Monoclinic HfZrAl from first principles

HfZrAl was derived from Ti2Al (Cmcm) by replacing Ti by Hf, then making a 2 + 2 superlattice of Hf and Zr (001) planes ({0001} on the underlying hexagonal axes).

How was it computed?
The geometry is from r2SCAN (our DFT code, 500 eV cutoff) under symmetry constraints. Values from the hybrid HSE06 (our DFT code), PBEsol (our DFT code) and the machine-learned potential PET-MAD-S 1.6 follow a separate relaxation.

Computing times, on virtual CPUs of a shared AMD EPYC server
Method | k-points | One run
r2SCAN (our DFT code) | 10×10×3 | 76 s on 2 CPUs
PBEsol (our DFT code) | 10×10×3 | 1.7 min on 1 CPU
r2SCAN-L (VASP) | 10×10×3 | not given
r2SCAN+SOC (our DFT code) | 10×10×3 | 2.2 min on 8 CPUs
HSE06 (our DFT code) | 10×10×3 | 67 s on 16 CPUs
PET-MAD-S 1.6 | n/a | under 1 s on 1 CPU
One run is the wall time to compute the 12-atom cell from scratch, at fixed geometry with those k-points, plus any analysis of its bands, orbitals and charges, which differs between methods.

HSE06 tends to make a metal's bands too wide and its moments too large, so a GGA is often nearer to measurement. The density of states is a broadened average over interpolated bands, and can be 20% or more from the value at the Fermi level itself.

What does the calculation predict?
Formation energy (eV/atom): r2SCAN gives −0.290, HSE06 gives −0.283, PBEsol gives −0.276, PET-MAD-S 1.6 gives −0.270
Volume per atom (Å³): r2SCAN gives 20.29, HSE06 gives 20.44, PBEsol gives 19.74, PET-MAD-S 1.6 gives 20.19
Density of states within 0.4 eV of E_F (states/eV per atom): r2SCAN gives 0.79, HSE06 gives 0.60, PBEsol gives 0.85

It has no band gap in r2SCAN, and the states at the Fermi level are mainly Zr d and Hf d. It has none in HSE06 either.

What is known of its stability?
At 0 K, PET-MAD-S 1.6 finds it unstable against strain.

Where are the atoms?
{"space_group": "C2/m (No. 12)", "abc_angstrom": [15.311, 3.208, 9.913], "angles": [90, 90.02, 90], "sites": [["Al", "4i", 0.395, 0, 0.3723], ["Al", "4i", 0.6067, 0, 0.1228], ["Zr", "4i", 0.065, 0, 0.3742], ["Hf", "4i", 0.0644, 0, 0.876], ["Zr", "4i", 0.2657, 0, 0.6254], ["Hf", "4i", 0.268, 0, 0.1244]]}